Relaxed structures: PtSe2

One point defect at a time was put into PtSe2: Se vacancy; Pt vacancy; F interstitial. The perfect cell has 27 atoms. Its lattice was held, and the atoms relaxed.

A neutral F interstitial in PtSe2 (P-3m1), 27-atom cell, relaxed in PBE+D3(BJ) (VASP):
{"group": "R-3m", "cell": {"a": 11.315, "c": 14.457}, "sites": [["F", "3a", 0, 0, 0], ["Pt", "3b", 0, 0, 0.5], ["Pt", "6c", 0, 0, 0.179], ["Pt", "18g", 0, 0.3321, 0.5], ["Se", "18h", 0.1055, 0.5528, 0.4081], ["Se", "18h", 0.1104, 0.2208, 0.0854], ["Se", "18h", 0.1107, 0.2215, 0.4112]]}
